Relaxed structures: Ir3RhIn4

One point defect at a time was put into Ir3RhIn4: Ir-on-In antisite; In-on-Ir antisite (14-fold site); N interstitial. The perfect cell has 32 atoms. Its lattice was held, and the atoms relaxed.

A neutral Ir-on-In antisite in Ir3RhIn4 (I4/mmm), 32-atom cell, relaxed in r2SCAN:
32
Lattice="4.5879 4.5879 0 4.5879 -4.5879 0 0 4.5879 -12.6815" pbc="T T T"
In 4.588 2.294 -11.111
In 2.294 4.588 -11.108
In 6.882 4.588 -11.109
In 4.588 6.882 -11.111
Ir 4.597 0 -9.488
Ir 2.294 2.3 -9.517
Ir 6.882 2.288 -9.517
Ir 4.579 4.588 -9.488
In 4.588 2.294 -7.896
In 6.882 4.588 -7.908
In 4.588 6.882 -7.896
In 2.294 4.588 -7.825
Ir 4.622 0 -6.28
Rh 2.294 2.264 -6.336
Rh 6.882 2.324 -6.336
Ir 4.554 4.588 -6.28
In 4.588 -2.294 -4.77
In 2.294 0 -4.756
Ir 6.882 0 -4.769
In 4.588 2.294 -4.77
Ir 4.602 0 -3.215
Ir 6.882 2.241 -3.201
Ir 2.294 2.347 -3.201
Ir 4.574 4.588 -3.215
In 4.588 -2.294 -1.593
In 2.294 0 -1.598
In 6.882 0 -1.617
In 4.588 2.294 -1.593
Ir 2.294 -2.29 -0.008
Rh 4.588 0 -0.011
Ir 2.294 2.29 -0.008
Rh 4.588 4.588 -0.011

A neutral Ir-on-In antisite in Ir3RhIn4 (I4/mmm), 32-atom cell, relaxed in PBEsol:
32
Lattice="4.5752 4.5752 0 4.5752 -4.5752 0 0 4.5752 -12.5922" pbc="T T T"
In 4.575 2.288 -11.032
In 2.288 4.575 -11.031
In 6.863 4.575 -11.029
In 4.575 6.863 -11.032
Ir 2.288 2.295 -9.451
Ir 6.863 2.28 -9.451
Ir 4.585 0 -9.418
Ir 4.566 4.575 -9.418
In 6.863 4.575 -7.852
In 4.575 2.288 -7.84
In 2.288 4.575 -7.771
In 4.575 6.863 -7.84
Rh 2.288 2.262 -6.285
Rh 6.863 2.313 -6.285
Ir 4.607 0 -6.236
Ir 4.543 4.575 -6.236
In 4.575 -2.288 -4.737
In 2.288 0 -4.721
Ir 6.863 0 -4.735
In 4.575 2.288 -4.737
Ir 4.597 0 -3.199
Ir 6.863 2.234 -3.178
Ir 2.288 2.341 -3.178
Ir 4.553 4.575 -3.199
In 4.575 -2.288 -1.582
In 2.288 0 -1.589
In 6.863 0 -1.602
In 4.575 2.288 -1.582
Ir 2.288 -2.284 -0.009
Rh 4.575 0 -0.011
Ir 2.288 2.284 -0.009
Rh 4.575 4.575 -0.011

A neutral In-on-Ir antisite (14-fold site) in Ir3RhIn4 (I4/mmm), 32-atom cell, relaxed in r2SCAN:
{"group": "I4mm", "cell": {"a": 6.488, "c": 25.363}, "sites": [["In", "2a", 0, 0, 0.1245], ["In", "8c", 0.2396, 0.2396, 0.5596], ["In", "8c", 0.2403, 0.2403, 0.6904], ["In", "8c", 0.2443, 0.2443, 0.9375], ["In", "8c", 0.2453, 0.2453, 0.3125], ["Ir", "2a", 0, 0, 0.0057], ["Ir", "2a", 0, 0, 0.377], ["Ir", "2a", 0, 0, 0.4942], ["Ir", "2a", 0, 0, 0.6248], ["Ir", "2a", 0, 0, 0.8734], ["Ir", "4b", 0, 0.5, 0.1255], ["Ir", "4b", 0, 0.5, 0.2508], ["Ir", "4b", 0, 0.5, 0.3746], ["Rh", "2a", 0, 0, 0.2462], ["Rh", "2a", 0, 0, 0.7551], ["Rh", "4b", 0, 0.5, 0.4989]]}

A neutral In-on-Ir antisite (14-fold site) in Ir3RhIn4 (I4/mmm), 32-atom cell, relaxed in PBEsol:
{"group": "I4mm", "cell": {"a": 6.47, "c": 25.184}, "sites": [["In", "2a", 0, 0, 0.1247], ["In", "8c", 0.2396, 0.2396, 0.5596], ["In", "8c", 0.2401, 0.2401, 0.6903], ["In", "8c", 0.244, 0.244, 0.9374], ["In", "8c", 0.2449, 0.2449, 0.3125], ["Ir", "2a", 0, 0, 0.0056], ["Ir", "2a", 0, 0, 0.3772], ["Ir", "2a", 0, 0, 0.4938], ["Ir", "2a", 0, 0, 0.6248], ["Ir", "2a", 0, 0, 0.8732], ["Ir", "4b", 0, 0.5, 0.1256], ["Ir", "4b", 0, 0.5, 0.2507], ["Ir", "4b", 0, 0.5, 0.3745], ["Rh", "2a", 0, 0, 0.2461], ["Rh", "2a", 0, 0, 0.7555], ["Rh", "4b", 0, 0.5, 0.499]]}

A neutral N interstitial in Ir3RhIn4 (I4/mmm), 32-atom cell, relaxed in r2SCAN:
{"group": "C2/m", "cell": {"a": 26.18, "b": 6.488, "c": 6.488, "beta": 104.35}, "sites": [["In", "8j", 0.0647, 0.2387, 0.5633], ["In", "8j", 0.0658, 0.2412, 0.0661], ["In", "8j", 0.1876, 0.2564, 0.1873], ["In", "8j", 0.1877, 0.2548, 0.6871], ["Ir", "4i", 0.0005, 0, 0.7582], ["Ir", "4i", 0.0007, 0.5, 0.7089], ["Ir", "4i", 0.124, 0.5, 0.374], ["Ir", "4i", 0.1281, 0, 0.8767], ["Ir", "4i", 0.2479, 0, 0.9989], ["Ir", "4i", 0.2486, 0, 0.4977], ["N", "2b", 0, 0.5, 0], ["Rh", "4i", 0.1242, 0.5, 0.8713], ["Rh", "4i", 0.1277, 0, 0.3781]]}

A neutral N interstitial in Ir3RhIn4 (I4/mmm), 32-atom cell, relaxed in PBEsol:
{"group": "C2/m", "cell": {"a": 26.002, "b": 6.47, "c": 6.47, "beta": 104.41}, "sites": [["In", "8j", 0.0648, 0.2377, 0.5639], ["In", "8j", 0.066, 0.2406, 0.0663], ["In", "8j", 0.1876, 0.2575, 0.1875], ["In", "8j", 0.1878, 0.2555, 0.6872], ["Ir", "4i", 0.0004, 0.5, 0.7088], ["Ir", "4i", 0.0005, 0, 0.7586], ["Ir", "4i", 0.1237, 0.5, 0.3744], ["Ir", "4i", 0.1286, 0, 0.8773], ["Ir", "4i", 0.2477, 0, 0.9991], ["Ir", "4i", 0.2485, 0, 0.4973], ["N", "2b", 0, 0.5, 0], ["Rh", "4i", 0.1239, 0.5, 0.8708], ["Rh", "4i", 0.1282, 0, 0.3789]]}
